Relaxed structures: Ge5SiN8

One point defect at a time was put into Ge5SiN8: N vacancy (next to 3 Ge and 1 Si); N vacancy (next to 4 Ge); Ge vacancy (4-fold site). The perfect cell has 28 atoms. Its lattice was held, and the atoms relaxed.

A neutral N vacancy (next to 3 Ge and 1 Si) in Ge5SiN8 (R-3m), 28-atom cell, relaxed in PBEsol (VASP):
27
Lattice="-5.7645 0 0 -2.8822 -4.9922 0 0 3.3281 9.3982" pbc="T T T"
Ge -4.316 -2.494 0.013
Ge -1.448 -2.494 0.013
N -5.764 -3.34 1.041
N -2.882 -3.205 1.191
N -4.201 -0.906 1.193
N -1.564 -0.906 1.193
Ge -5.764 -0.013 1.766
Si -2.882 -1.664 2.358
Ge -5.764 -3.344 2.921
N -7.32 -2.447 3.524
N -4.209 -2.447 3.524
N -2.882 -0.153 3.538
N -5.765 -0.007 3.619
Ge -7.191 -0.831 4.701
Ge -4.338 -0.831 4.701
Ge -5.764 1.632 4.702
N -2.882 -1.7 5.749
N -4.464 0.702 5.901
N -1.301 0.702 5.901
Ge -2.882 1.795 6.422
Si -5.764 0.153 7.093
Ge -2.882 -1.623 7.6
N -7.056 -0.767 8.176
N -4.473 -0.767 8.176
N -5.764 1.578 8.236
N -2.882 1.629 8.365
Ge -2.882 3.307 9.373
